Relaxed structures: InGa2N3

The amount of O in InGa2N3 was varied, by putting it in place of one N atom (site 3 of 4) in cells of 24 and 12 atoms. In each cell the atoms and the lattice relaxed.

O substituting for N (site 3 of 4) in InGa2N3 (R3), 8.33% O, relaxed in PBE (VASP):
24
Lattice="2.9114 -5.0428 0 -5.8229 0 0 2.9114 1.6809 -10.9125" pbc="T T T"
In 0 0 -10.911
N 0 -3.362 -8.886
N 2.911 -1.681 -8.814
O 0 0 -8.664
Ga 3.935 -3.252 -8.155
Ga 1.039 -1.782 -8.155
Ga -2.063 -0.009 -8.155
N 3.838 -3.234 -6.213
N 1.103 -1.707 -6.213
N -2.03 -0.102 -6.213
Ga 2.911 -1.681 -5.461
In 0 0 -5.516
In 0 -3.362 -5.391
N -2.911 -1.681 -3.421
N 0 0 -3.345
N 0 -3.362 -3.216
Ga -1.978 -3.374 -2.73
Ga 0.978 -1.642 -2.73
Ga -1.911 -0.026 -2.73
N -2.031 -3.466 -0.755
N 0.926 -1.551 -0.755
N -1.806 -0.026 -0.755
In 0 -3.362 -0.085
Ga 0 0 -0.04

O substituting for N (site 3 of 4) in InGa2N3 (R3), 16.7% O, relaxed in PBE (VASP):
12
Lattice="2.926 -5.0679 0 -5.8519 0 0 0 3.3786 -5.4735" pbc="T T T"
In -2.926 1.689 -5.433
N -2.926 -1.689 -3.439
N 0 0 -3.377
O -2.926 1.689 -3.183
Ga 1.026 -1.579 -2.719
Ga -1.88 -0.099 -2.719
Ga -4.998 1.678 -2.719
N -2.043 -3.483 -0.764
N 0.931 -1.557 -0.764
N -1.814 -0.028 -0.764
In 0 -3.379 -0.09
Ga 0 0 -0.026
